Relaxed structures: Cr2S3Se

One point defect at a time was put into Cr2S3Se: Se-on-Cr antisite (next to 3 S and 3 Se); Se vacancy. The perfect cell has 24 atoms. Its lattice was held, and the atoms relaxed.

Cr2S3Se (P3m1), relaxed in r2SCAN+rVV10:
{"group": "P3m1", "cell": {"a": 3.076, "c": 12.477}, "sites": [["Cr", "1a", 0, 0, 0.5094], ["Cr", "1a", 0, 0, 0.9955], ["S", "1b", "1/3", "2/3", 0.1112], ["S", "1b", "1/3", "2/3", 0.8795], ["S", "1c", "2/3", "1/3", 0.6236], ["Se", "1c", "2/3", "1/3", 0.3806]]}

Cr2S3Se (P3m1), relaxed in rVV10:
{"group": "P3m1", "cell": {"a": 3.126, "c": 12.411}, "sites": [["Cr", "1a", 0, 0, 0.5103], ["Cr", "1a", 0, 0, 0.9951], ["S", "1b", "1/3", "2/3", 0.6264], ["S", "1c", "2/3", "1/3", 0.1131], ["S", "1c", "2/3", "1/3", 0.8769], ["Se", "1b", "1/3", "2/3", 0.378]]}

A neutral Se-on-Cr antisite (next to 3 S and 3 Se) in Cr2S3Se (P3m1), 24-atom cell, spin-polarized, relaxed in rVV10 (doubtful):
24
Lattice="6.2511 0 0 -3.1255 5.4136 0 0 0 12.4114" pbc="T T T"
Cr 1.551 2.698 0.048
Cr -0.013 5.407 0.048
Cr 3.112 5.406 0.049
Cr 4.673 2.698 0.054
S 1.551 0.896 1.513
S 4.672 0.891 1.517
S -0.008 3.604 1.504
S 3.107 3.601 1.517
S -0.042 1.98 4.419
S -1.432 4.387 4.419
S 3.136 1.811 4.707
S 1.438 4.439 4.702
Se 0.415 0.24 5.828
Cr -1.503 2.742 6.11
Cr 1.47 2.653 6.109
Cr -0.093 5.361 6.109
Se 3.117 1.799 7.72
Se 1.405 4.42 7.827
Se -0.043 1.879 7.925
Se -1.52 4.436 7.925
S 1.551 0.895 10.995
S 4.674 0.894 10.997
S -0.015 3.6 11.007
S 3.111 3.601 10.997

A neutral Se vacancy in Cr2S3Se (P3m1), 24-atom cell, spin-polarized, relaxed in r2SCAN+rVV10 (doubtful):
{"group": "P3m1", "cell": {"a": 6.152, "c": 12.477}, "sites": [["Cr", "1b", "1/3", "2/3", 0.0035], ["Cr", "1b", "1/3", "2/3", 0.4898], ["Cr", "3d", 0.331, 0.1655, 0.0036], ["Cr", "3d", 0.3659, 0.183, 0.4861], ["S", "1a", 0, 0, 0.4002], ["S", "1c", "2/3", "1/3", 0.119], ["S", "1c", "2/3", "1/3", 0.8885], ["S", "3d", 0.0064, 0.5032, 0.3697], ["S", "3d", 0.165, 0.33, 0.8865], ["S", "3d", 0.165, 0.3301, 0.1204], ["Se", "3d", 0.0012, 0.5006, 0.6262]]}

A neutral Se vacancy in Cr2S3Se (P3m1), 24-atom cell, spin-polarized, relaxed in rVV10 (doubtful):
{"group": "P3m1", "cell": {"a": 6.251, "c": 12.411}, "sites": [["Cr", "1b", "1/3", "2/3", 0.0038], ["Cr", "1b", "1/3", "2/3", 0.4919], ["Cr", "3d", 0.3334, 0.1667, 0.004], ["Cr", "3d", 0.3595, 0.1797, 0.4862], ["S", "1a", 0, 0, 0.3939], ["S", "1c", "2/3", "1/3", 0.1223], ["S", "1c", "2/3", "1/3", 0.8864], ["S", "3d", 0.0043, 0.5021, 0.369], ["S", "3d", 0.1663, 0.3325, 0.8856], ["S", "3d", 0.1664, 0.3328, 0.1221], ["Se", "3d", 0.5004, 0.0008, 0.6265]]}
